Relaxed structures: SrMgPtGa2

In SrMgPtGa2, one Sr atom in 5 was replaced by Ca or Ba. All runs used one cell of 25 atoms, in which the atoms and the lattice relaxed.

SrMgPtGa2 (C2), relaxed in r2SCAN (our DFT code):
{"group": "C2", "cell": {"a": 6.211, "b": 11.065, "c": 4.374, "beta": 134.73}, "sites": [["Ga", "2a", 0, 0.608, 0], ["Ga", "2b", 0, 0.7567, 0.5], ["Mg", "2b", 0, 0.2542, 0.5], ["Pt", "2a", 0, 0.3832, 0], ["Sr", "2a", 0, 0.0013, 0]]}

SrMgPtGa2 (C2), relaxed in PBEsol (our DFT code):
{"group": "C2", "cell": {"a": 6.155, "b": 11.091, "c": 4.351, "beta": 134.96}, "sites": [["Ga", "2a", 0, 0.6068, 0], ["Ga", "2b", 0, 0.7572, 0.5], ["Mg", "2b", 0, 0.2545, 0.5], ["Pt", "2a", 0, 0.3839, 0], ["Sr", "2a", 0, 0.001, 0]]}

SrMgPtGa2 (C2), relaxed in BEEF-vdW (VASP):
{"group": "C2", "cell": {"a": 6.251, "b": 11.439, "c": 4.399, "beta": 134.69}, "sites": [["Ga", "2a", 0, 0.3926, 0], ["Ga", "2b", 0, 0.2429, 0.5], ["Mg", "2b", 0, 0.7464, 0.5], ["Pt", "2a", 0, 0.6149, 0], ["Sr", "2a", 0, 0.9998, 0]]}

SrMgPtGa2 (started in C2), relaxed in HSE06 (our DFT code):
{"group": "Imm2", "cell": {"a": 4.41, "b": 4.456, "c": 11.018}, "sites": [["Ga", "2a", 0, 0, 0.3925], ["Ga", "2b", 0, 0.5, 0.7427], ["Mg", "2b", 0, 0.5, 0.2451], ["Pt", "2a", 0, 0, 0.618], ["Sr", "2a", 0, 0, 0.9983]]}

Ca substituting for Sr in SrMgPtGa2 (C2), 1 in 5, relaxed in r2SCAN (our DFT code):
25
Lattice="2.1727 -6.5694 5.5559 -2.1727 6.5694 5.5559 -6.5112 -2.1875 -5.5559" pbc="T T T"
Ga -4.354 -2.182 -2.843
Mg -6.522 -0.012 -2.826
Sr -4.333 -4.375 -0.006
Sr -4.335 0.014 -0.017
Ca 0 0 0.008
Pt -2.189 -6.584 1.29
Pt -2.15 -2.173 1.29
Pt -6.523 2.225 1.276
Pt -2.161 2.157 1.276
Ga -2.169 -4.378 2.703
Mg -4.34 -2.184 2.731
Mg 0.011 -2.175 2.73
Ga -6.506 0.011 2.698
Ga -2.157 -0.006 2.713
Mg -4.342 2.191 2.731
Ga -4.381 -4.367 4.351
Ga 0.042 -4.39 4.351
Ga -4.372 -0.016 4.365
Ga 0 0 4.371
Ga -4.312 4.398 4.365
Sr -2.176 -2.202 5.539
Sr -2.178 2.188 5.55
Pt 0 0 6.849
Ga -0.005 -2.198 8.254
Mg -2.171 -0.004 8.287

Ca substituting for Sr in SrMgPtGa2 (C2), 1 in 5, relaxed in PBEsol (our DFT code):
25
Lattice="2.1572 -6.458 5.5939 -2.1572 6.458 5.5939 -6.4752 -2.1539 -5.5939" pbc="T T T"
Ga -4.325 -2.146 -2.859
Mg -6.484 -0.01 -2.848
Sr -4.31 -4.304 -0.003
Sr -4.31 0.013 -0.015
Ca 0 0 0.029
Pt -2.179 -6.476 1.287
Pt -2.139 -2.136 1.287
Pt -2.146 2.116 1.275
Pt -6.487 2.188 1.275
Ga -2.159 -4.306 2.717
Mg -4.318 -2.148 2.741
Mg 0.009 -2.144 2.746
Ga -6.47 0.009 2.707
Ga -2.15 -0.007 2.735
Mg -4.316 2.152 2.743
Ga -4.362 -4.294 4.397
Ga 0.043 -4.318 4.397
Ga -4.35 -0.016 4.41
Ga 0 0 4.413
Ga -4.282 4.321 4.41
Sr -2.165 -2.167 5.579
Sr -2.165 2.15 5.591
Pt 0 0 6.88
Ga -0.005 -2.163 8.301
Mg -2.158 -0.006 8.335

Ca substituting for Sr in SrMgPtGa2 (C2), 1 in 5, relaxed in BEEF-vdW (VASP):
25
Lattice="2.1772 -6.594 5.7621 -2.1772 6.594 5.7621 -6.5496 -2.204 -5.7621" pbc="T T T"
Ga -4.377 -2.193 -2.946
Mg -6.558 -0.011 -2.924
Sr -4.362 -4.397 0.006
Sr -4.361 0.01 -0.008
Ca 0 0 0.046
Pt -2.209 -6.616 1.314
Pt -2.164 -2.182 1.314
Pt -6.559 2.233 1.301
Pt -2.168 2.157 1.301
Ga -2.186 -4.399 2.803
Mg -4.372 -2.196 2.833
Mg 0.009 -2.193 2.838
Ga -6.542 0.003 2.789
Ga -2.172 -0.011 2.817
Mg -4.363 2.195 2.835
Ga -4.416 -4.383 4.525
Ga 0.043 -4.415 4.525
Ga -4.398 -0.022 4.538
Ga 0 0 4.533
Ga -4.328 4.412 4.538
Sr -2.189 -2.214 5.754
Sr -2.188 2.193 5.768
Pt 0 0 7.068
Ga -0.007 -2.207 8.551
Mg -2.178 -0.008 8.595

Ca substituting for Sr in SrMgPtGa2 (C2), 1 in 5, relaxed in HSE06 (our DFT code):
25
Lattice="2.1904 -6.6319 5.5346 -2.1904 6.6319 5.5346 -6.5704 -2.2103 -5.5346" pbc="T T T"
Ga -4.397 -2.202 -2.836
Mg -6.582 -0.022 -2.822
Sr -4.374 -4.421 -0.01
Sr -4.372 0.012 -0.02
Pt -2.212 -6.647 1.296
Pt -2.168 -2.195 1.296
Pt -6.581 2.248 1.281
Pt -2.18 2.173 1.281
Ga -2.19 -4.421 2.682
Mg -4.373 -2.207 2.714
Mg 0.011 -2.189 2.712
Ga -6.565 0.014 2.677
Ga -2.174 -0.008 2.699
Mg -4.38 2.211 2.709
Ga -4.416 -4.418 4.337
Ga 0.036 -4.424 4.337
Ga -4.406 -0.011 4.352
Ga 0 0 4.375
Ga -4.354 4.432 4.352
Sr -2.199 -2.222 5.515
Sr -2.196 2.211 5.525
Pt 0 0 6.85
Ga -0.005 -2.224 8.211
Mg -2.197 -0.003 8.248
Ca 0 0 11.067

Ba substituting for Sr in SrMgPtGa2 (C2), 1 in 5, relaxed in r2SCAN (our DFT code):
25
Lattice="2.2045 -6.6691 5.5203 -2.2045 6.6691 5.5203 -6.6082 -2.2213 -5.5203" pbc="T T T"
Ga -4.372 -2.231 -2.837
Mg -6.6 0.034 -2.805
Sr -4.412 -4.437 -0.024
Sr -4.419 -0.014 -0.019
Ba 0 0 0.003
Pt -2.173 -6.65 1.305
Pt -2.23 -2.241 1.305
Pt -6.595 2.189 1.31
Pt -2.218 2.259 1.31
Ga -2.202 -4.445 2.687
Mg -0.008 -2.255 2.715
Mg -4.423 -2.22 2.714
Ga -6.616 -0.011 2.683
Ga -2.236 0.01 2.684
Mg -4.406 2.224 2.715
Ga -4.365 -4.443 4.335
Ga -0.038 -4.447 4.335
Ga -4.388 0.016 4.328
Ga 0 0 4.284
Ga -4.424 4.431 4.328
Sr -2.189 -2.207 5.501
Sr -2.196 2.215 5.497
Pt 0 0 6.786
Ga 0.007 -2.21 8.203
Mg -2.185 -0.001 8.234

Ba substituting for Sr in SrMgPtGa2 (C2), 1 in 5, relaxed in PBEsol (our DFT code):
25
Lattice="2.1927 -6.5806 5.5278 -2.1927 6.5806 5.5278 -6.5737 -2.192 -5.5278" pbc="T T T"
Ga -4.357 -2.201 -2.852
Mg -6.566 0.027 -2.815
Sr -4.389 -4.378 -0.019
Sr -4.396 -0.015 -0.014
Pt -2.164 -6.563 1.298
Pt -2.217 -2.209 1.298
Pt -6.562 2.161 1.305
Pt -2.205 2.227 1.305
Ga -2.19 -4.386 2.686
Mg -4.397 -2.192 2.717
Mg -0.008 -2.219 2.712
Ga -6.58 -0.013 2.685
Ga -2.217 0.009 2.676
Mg -4.383 2.194 2.716
Ga -4.365 0.015 4.346
Ga 0 0 4.31
Ga -4.402 4.374 4.346
Ga -4.343 -4.386 4.355
Ga -0.038 -4.386 4.355
Sr -2.178 -2.177 5.514
Sr -2.184 2.186 5.508
Pt 0 0 6.794
Ga 0.007 -2.179 8.213
Mg -2.176 0 8.244
Ba 0 0 11.049

Ba substituting for Sr in SrMgPtGa2 (C2), 1 in 5, relaxed in BEEF-vdW (VASP):
25
Lattice="2.2149 -6.7134 5.7014 -2.2149 6.7134 5.7014 -6.6524 -2.2403 -5.7014" pbc="T T T"
Ga -4.412 -2.249 -2.936
Mg -6.641 0.016 -2.894
Sr -4.444 -4.473 -0.011
Sr -4.445 -0.018 -0.002
Pt -2.193 -6.695 1.322
Pt -2.245 -2.258 1.322
Pt -6.638 2.195 1.332
Pt -2.23 2.278 1.332
Ga -2.219 -4.477 2.767
Mg -0.011 -2.257 2.807
Mg -4.443 -2.242 2.812
Ga -6.662 -0.015 2.776
Ga -2.241 0.009 2.765
Mg -4.434 2.237 2.809
Ga 0 0 4.447
Ga -4.392 -4.486 4.481
Ga -0.045 -4.467 4.481
Ga -4.412 0.017 4.47
Ga -4.455 4.457 4.47
Sr -2.207 -2.222 5.7
Sr -2.209 2.233 5.69
Pt 0 0 7.006
Ga 0.009 -2.225 8.478
Mg -2.209 0.002 8.514
Ba 0 0 11.39

Ba substituting for Sr in SrMgPtGa2 (C2), 1 in 5, relaxed in HSE06 (our DFT code):
25
Lattice="2.2224 -6.737 5.4905 -2.2224 6.737 5.4905 -6.6631 -2.2443 -5.4905" pbc="T T T"
Ga -4.404 -2.258 -2.834
Mg -6.654 0.043 -2.801
Sr -4.449 -4.478 -0.03
Sr -4.458 -0.014 -0.029
Ba 0 0 0.006
Pt -2.187 -6.721 1.317
Pt -2.253 -2.26 1.317
Pt -6.65 2.204 1.321
Pt -2.236 2.289 1.321
Ga -2.22 -4.491 2.666
Mg -0.009 -2.287 2.689
Mg -4.47 -2.24 2.693
Ga -6.67 -0.019 2.668
Ga -2.259 0.014 2.656
Mg -4.443 2.246 2.696
Ga 0 0 4.248
Ga -4.407 -4.481 4.322
Ga -0.034 -4.5 4.322
Ga -4.431 0.012 4.316
Ga -4.454 4.48 4.316
Sr -2.205 -2.231 5.462
Sr -2.214 2.233 5.46
Pt 0 0 6.745
Ga 0.007 -2.226 8.158
Mg -2.193 -0.004 8.183
